Relaxed structures: CaCu2Si2

In CaCu2Si2 at 6 GPa, every Cu atom was replaced by Li, Ni, Pd or Au. Each began in the structure of CaCu2Si2, and the atoms and the lattice relaxed at 6 GPa within its symmetry.

CaLi2Si2 (I4/mmm), at 6 GPa, relaxed in LDA (VASP):
{"group": "I4/mmm", "cell": {"a": 3.891, "c": 10.806}, "sites": [["Ca", "2a", 0, 0, 0], ["Li", "4d", 0, 0.5, 0.25], ["Si", "4e", 0, 0, 0.3965]]}

CaNi2Si2 (I4/mmm), at 6 GPa, relaxed in LDA (VASP):
{"group": "I4/mmm", "cell": {"a": 3.851, "c": 9.386}, "sites": [["Ca", "2a", 0, 0, 0], ["Ni", "4d", 0, 0.5, 0.25], ["Si", "4e", 0, 0, 0.3714]]}

CaPd2Si2 (I4/mmm), at 6 GPa, relaxed in LDA (VASP):
{"group": "I4/mmm", "cell": {"a": 4.053, "c": 9.719}, "sites": [["Ca", "2a", 0, 0, 0], ["Pd", "4d", 0, 0.5, 0.25], ["Si", "4e", 0, 0, 0.3815]]}

CaAu2Si2 (I4/mmm), at 6 GPa, relaxed in LDA (VASP):
{"group": "I4/mmm", "cell": {"a": 4.196, "c": 9.833}, "sites": [["Au", "4d", 0, 0.5, 0.25], ["Ca", "2a", 0, 0, 0], ["Si", "4e", 0, 0, 0.3856]]}
